Relaxed structures: Ti6Ga2C

One point defect at a time was put into Ti6Ga2C: C-on-Ga antisite; H interstitial. The perfect cell has 27 atoms. Its lattice was held, and the atoms relaxed.

A neutral C-on-Ga antisite in Ti6Ga2C (P-62m), 27-atom cell, relaxed in r2SCAN:
{"group": "R3", "cell": {"a": 12.024, "c": 9.531}, "sites": [["C", "3a", 0, 0, 0.6663], ["C", "9b", 0.0037, 0.6622, 0.833], ["Ga", "3a", 0, 0, 0.0219], ["Ga", "3a", 0, 0, 0.3123], ["Ga", "9b", 0.0007, 0.3323, 0.6674], ["Ti", "9b", 0.0601, 0.1796, 0.5085], ["Ti", "9b", 0.0613, 0.1803, 0.8267], ["Ti", "9b", 0.0824, 0.2134, 0.1657], ["Ti", "9b", 0.1524, 0.7449, 0.6621], ["Ti", "9b", 0.1542, 0.7435, 0.9979], ["Ti", "9b", 0.1584, 0.742, 0.3387]]}

A neutral C-on-Ga antisite in Ti6Ga2C (P-62m), 27-atom cell, relaxed in PBEsol:
{"group": "R3", "cell": {"a": 11.913, "c": 9.502}, "sites": [["C", "3a", 0, 0, 0.6671], ["C", "9b", 0.0102, 0.6758, 0.1663], ["Ga", "3a", 0, 0, 0.0242], ["Ga", "3a", 0, 0, 0.3127], ["Ga", "9b", 0.0011, 0.3358, 0.3339], ["Ti", "9b", 0.0601, 0.1781, 0.8269], ["Ti", "9b", 0.0641, 0.1815, 0.5078], ["Ti", "9b", 0.0854, 0.2159, 0.1658], ["Ti", "9b", 0.1516, 0.7444, 0.6627], ["Ti", "9b", 0.1543, 0.7439, 0.995], ["Ti", "9b", 0.1589, 0.7419, 0.3404]]}

A neutral H interstitial in Ti6Ga2C (P-62m), 27-atom cell, relaxed in r2SCAN:
28
Lattice="6.9418 0 3.1769 -3.4709 6.0118 3.1769 -3.4709 -6.0118 3.1769" pbc="T T T"
C -0.007 -0.004 1.587
Ga -0.024 -4.023 3.181
Ti -0.808 -1.385 3.175
Ti 1.612 0.008 3.159
Ti -0.811 1.391 3.189
Ga -3.46 1.994 3.171
Ga -0.041 3.996 3.302
Ti 1.342 -2.353 4.731
Ti 4.255 0.007 4.744
Ti -2.156 -3.639 4.773
H -1.777 -1.743 4.775
Ti -2.775 -0.044 4.775
C 0.097 0.064 4.765
Ti 1.355 2.306 4.779
Ti -2.167 3.669 4.792
Ga 3.438 -2.013 6.245
Ti -0.816 1.385 6.338
Ga 0 4.004 6.337
Ti 2.675 4.615 6.342
Ti 2.668 -4.61 6.353
Ga -0.005 -3.993 6.357
Ti -0.794 -1.386 6.367
Ti -5.335 0 6.36
Ti 1.622 -0.01 6.361
Ti 1.396 -2.353 7.948
C -0.005 0.015 7.942
Ti 1.357 2.327 7.919
Ti -2.684 0.017 7.953

A neutral H interstitial in Ti6Ga2C (P-62m), 27-atom cell, relaxed in PBEsol:
28
Lattice="6.8777 0 3.1674 -3.4389 5.9563 3.1674 -3.4389 -5.9563 3.1674" pbc="T T T"
C -0.007 -0.001 1.582
Ti 1.599 0.007 3.147
Ga -0.027 -3.983 3.172
Ti -0.799 -1.367 3.168
Ti -0.805 1.377 3.182
Ga -3.428 1.978 3.161
Ga -0.034 3.96 3.292
Ti 1.316 -2.306 4.718
Ti 4.239 0.009 4.729
Ti -2.152 -3.628 4.76
H -1.769 -1.743 4.763
Ti -2.732 -0.043 4.762
C 0.095 0.054 4.751
Ti 1.33 2.26 4.766
Ti -2.158 3.655 4.777
Ga 3.413 -1.995 6.227
Ti 2.642 -4.567 6.336
Ga -0.007 -3.953 6.339
Ti -0.784 -1.368 6.348
Ti -5.286 -0.001 6.342
Ti 1.609 -0.012 6.345
Ti -0.811 1.373 6.316
Ga 0.001 3.967 6.318
Ti 2.653 4.574 6.32
Ti 1.377 -2.314 7.925
Ti -2.635 0.02 7.93
C -0.004 0.025 7.918
Ti 1.33 2.28 7.893
